Relaxed structures: NbS

In NbS, every S atom was replaced by Se or Te. Each began in the structure of NbS, and the atoms and the lattice relaxed within its symmetry.

NbS (P63/mmc), relaxed in rMS-RPBEl (VASP):
{"group": "P6_3/mmc", "cell": {"a": 3.275, "c": 6.655}, "sites": [["Nb", "2a", 0, 0, 0], ["S", "2c", "1/3", "2/3", 0.25]]}

NbS (P63/mmc), relaxed in r2SCAN+SOC (VASP):
{"group": "P6_3/mmc", "cell": {"a": 3.309, "c": 6.67}, "sites": [["Nb", "2a", 0, 0, 0], ["S", "2c", "1/3", "2/3", 0.25]]}

NbSe (P63/mmc), unstable to distortion according to a learned potential, relaxed in rMS-RPBEl (VASP):
{"group": "P6_3/mmc", "cell": {"a": 3.397, "c": 7.03}, "sites": [["Nb", "2a", 0, 0, 0], ["Se", "2c", "1/3", "2/3", 0.25]]}

NbSe (P63/mmc), unstable to distortion according to a learned potential, relaxed in r2SCAN+SOC (VASP):
{"group": "P6_3/mmc", "cell": {"a": 3.445, "c": 7.018}, "sites": [["Nb", "2a", 0, 0, 0], ["Se", "2c", "1/3", "2/3", 0.25]]}

NbSe (P63/mmc), unstable to distortion according to a learned potential, relaxed in HISS (our DFT code):
{"group": "P6_3/mmc", "cell": {"a": 3.394, "c": 6.939}, "sites": [["Nb", "2a", 0, 0, 0], ["Se", "2c", "1/3", "2/3", 0.25]]}

NbTe (P63/mmc), unstable to distortion according to a learned potential, relaxed in LDA (our DFT code):
{"group": "P6_3/mmc", "cell": {"a": 3.588, "c": 7.367}, "sites": [["Nb", "2a", 0, 0, 0], ["Te", "2c", "1/3", "2/3", 0.25]]}

NbTe (P63/mmc), unstable to distortion according to a learned potential, relaxed in rMS-RPBEl (VASP):
{"group": "P6_3/mmc", "cell": {"a": 3.615, "c": 7.46}, "sites": [["Nb", "2a", 0, 0, 0], ["Te", "2c", "1/3", "2/3", 0.25]]}

NbTe (P63/mmc), unstable to distortion according to a learned potential, relaxed in r2SCAN+SOC (VASP):
{"group": "P6_3/mmc", "cell": {"a": 3.693, "c": 7.392}, "sites": [["Nb", "2a", 0, 0, 0], ["Te", "2c", "1/3", "2/3", 0.25]]}

NbTe (P63/mmc), unstable to distortion according to a learned potential, relaxed in HISS (our DFT code):
{"group": "P6_3/mmc", "cell": {"a": 3.631, "c": 7.33}, "sites": [["Nb", "2a", 0, 0, 0], ["Te", "2c", "1/3", "2/3", 0.25]]}

NbSe (P63/mmc), held on the lattice of NbS, relaxed in LDA (our DFT code):
{"group": "P6_3/mmc", "cell": {"a": 3.238, "c": 6.557}, "sites": [["Nb", "2a", 0, 0, 0], ["Se", "2c", "1/3", "2/3", 0.25]]}

NbSe (P63/mmc), held on the lattice of NbS, relaxed in rMS-RPBEl (VASP):
{"group": "P6_3/mmc", "cell": {"a": 3.275, "c": 6.655}, "sites": [["Nb", "2a", 0, 0, 0], ["Se", "2c", "1/3", "2/3", 0.25]]}

NbSe (P63/mmc), held on the lattice of NbS, relaxed in r2SCAN+SOC (VASP):
{"group": "P6_3/mmc", "cell": {"a": 3.309, "c": 6.669}, "sites": [["Nb", "2a", 0, 0, 0], ["Se", "2c", "1/3", "2/3", 0.25]]}

NbSe (P63/mmc), held on the lattice of NbS, relaxed in HISS (our DFT code):
{"group": "P6_3/mmc", "cell": {"a": 3.262, "c": 6.587}, "sites": [["Nb", "2a", 0, 0, 0], ["Se", "2c", "1/3", "2/3", 0.25]]}
